Relaxed structures: HfRh3B

In HfRh3B, one Hf atom in 7 was replaced by Sc or Zr. All runs used one cell of 35 atoms, in which the atoms and the lattice relaxed.

HfRh3B (Pm-3m), relaxed in r2SCAN+rVV10+SOC:
{"group": "Pm-3m", "cell": {"a": 4.084}, "sites": [["B", "1b", 0.5, 0.5, 0.5], ["Hf", "1a", 0, 0, 0], ["Rh", "3c", 0, 0.5, 0.5]]}

HfRh3B (started in Pm-3m), relaxed in HSE06:
{"group": "R-3m", "cell": {"a": 5.776, "c": 7.07}, "sites": [["B", "3b", 0, 0, 0.5], ["Hf", "3a", 0, 0, 0], ["Rh", "9e", 0, 0.5, 0]]}

HfRh3B (started in Pm-3m), relaxed in PBE0+SOC:
{"group": "R-3m", "cell": {"a": 5.776, "c": 7.072}, "sites": [["B", "3b", 0, 0, 0.5], ["Hf", "3a", 0, 0, 0], ["Rh", "9e", 0, 0.5, 0]]}

Sc substituting for Hf in HfRh3B (Pm-3m), 1 in 7, relaxed in r2SCAN:
{"group": "R-3", "cell": {"a": 15.324, "c": 7.095}, "sites": [["B", "3b", 0, 0, 0.5], ["B", "18f", 0.0474, 0.2372, 0.1662], ["Hf", "18f", 0.0478, 0.2378, 0.6668], ["Rh", "9e", 0, 0.5, 0], ["Rh", "18f", 0.024, 0.1202, 0.3366], ["Rh", "18f", 0.0241, 0.6198, 0.3318], ["Rh", "18f", 0.0725, 0.8553, 0.9997], ["Sc", "3a", 0, 0, 0]]}

Sc substituting for Hf in HfRh3B (Pm-3m), 1 in 7, relaxed in PBEsol:
{"group": "R-3", "cell": {"a": 15.256, "c": 7.063}, "sites": [["B", "3b", 0, 0, 0.5], ["B", "18f", 0.0474, 0.2373, 0.1662], ["Hf", "18f", 0.0478, 0.2377, 0.667], ["Rh", "9e", 0, 0.5, 0], ["Rh", "18f", 0.024, 0.1201, 0.3363], ["Rh", "18f", 0.024, 0.6197, 0.332], ["Rh", "18f", 0.0724, 0.8555, 0.9998], ["Sc", "3a", 0, 0, 0]]}

Sc substituting for Hf in HfRh3B (Pm-3m), 1 in 7, relaxed in r2SCAN+rVV10+SOC:
{"group": "R-3", "cell": {"a": 15.28, "c": 7.074}, "sites": [["B", "3b", 0, 0, 0.5], ["B", "18f", 0.0474, 0.2372, 0.1662], ["Hf", "18f", 0.0478, 0.2378, 0.6668], ["Rh", "9e", 0, 0.5, 0], ["Rh", "18f", 0.024, 0.1202, 0.3365], ["Rh", "18f", 0.0241, 0.6198, 0.3318], ["Rh", "18f", 0.0725, 0.8553, 0.9997], ["Sc", "3a", 0, 0, 0]]}

Zr substituting for Hf in HfRh3B (Pm-3m), 1 in 7, relaxed in r2SCAN:
{"group": "R-3", "cell": {"a": 15.334, "c": 7.098}, "sites": [["B", "3b", 0, 0, 0.5], ["B", "18f", 0.0476, 0.238, 0.1666], ["Hf", "18f", 0.0476, 0.238, 0.6669], ["Rh", "9e", 0, 0.5, 0], ["Rh", "18f", 0.0239, 0.1193, 0.334], ["Rh", "18f", 0.0239, 0.6193, 0.3328], ["Rh", "18f", 0.0717, 0.8567, 0.9999], ["Zr", "3a", 0, 0, 0]]}

Zr substituting for Hf in HfRh3B (Pm-3m), 1 in 7, relaxed in PBEsol:
{"group": "R-3", "cell": {"a": 15.267, "c": 7.067}, "sites": [["B", "3b", 0, 0, 0.5], ["B", "18f", 0.0476, 0.238, 0.1666], ["Hf", "18f", 0.0476, 0.238, 0.6669], ["Rh", "9e", 0, 0.5, 0], ["Rh", "18f", 0.0239, 0.1193, 0.3338], ["Rh", "18f", 0.0239, 0.6192, 0.3329], ["Rh", "18f", 0.0716, 0.8568, 0.9999], ["Zr", "3a", 0, 0, 0]]}

Zr substituting for Hf in HfRh3B (Pm-3m), 1 in 7, relaxed in r2SCAN+rVV10+SOC:
{"group": "R-3", "cell": {"a": 15.29, "c": 7.078}, "sites": [["B", "3b", 0, 0, 0.5], ["B", "18f", 0.0476, 0.238, 0.1666], ["Hf", "18f", 0.0476, 0.238, 0.6669], ["Rh", "9e", 0, 0.5, 0], ["Rh", "18f", 0.0239, 0.1194, 0.3341], ["Rh", "18f", 0.0239, 0.6193, 0.3328], ["Rh", "18f", 0.0717, 0.8567, 0.9999], ["Zr", "3a", 0, 0, 0]]}

Zr substituting for Hf in HfRh3B (Pm-3m), 1 in 7, relaxed in HSE06:
{"group": "R-3", "cell": {"a": 15.286, "c": 7.072}, "sites": [["B", "3b", 0, 0, 0.5], ["B", "18f", 0.0476, 0.238, 0.1666], ["Hf", "18f", 0.0476, 0.238, 0.6669], ["Rh", "9e", 0, 0.5, 0], ["Rh", "18f", 0.0239, 0.1192, 0.3336], ["Rh", "18f", 0.0239, 0.6192, 0.333], ["Rh", "18f", 0.0716, 0.8569, 0.9999], ["Zr", "3a", 0, 0, 0]]}

Zr substituting for Hf in HfRh3B (Pm-3m), 1 in 7, relaxed in PBE0+SOC:
{"group": "R-3", "cell": {"a": 15.285, "c": 7.073}, "sites": [["B", "3b", 0, 0, 0.5], ["B", "18f", 0.0476, 0.238, 0.1666], ["Hf", "18f", 0.0476, 0.238, 0.6669], ["Rh", "9e", 0, 0.5, 0], ["Rh", "18f", 0.0239, 0.1192, 0.3337], ["Rh", "18f", 0.0239, 0.6192, 0.333], ["Rh", "18f", 0.0716, 0.8569, 0.9999], ["Zr", "3a", 0, 0, 0]]}
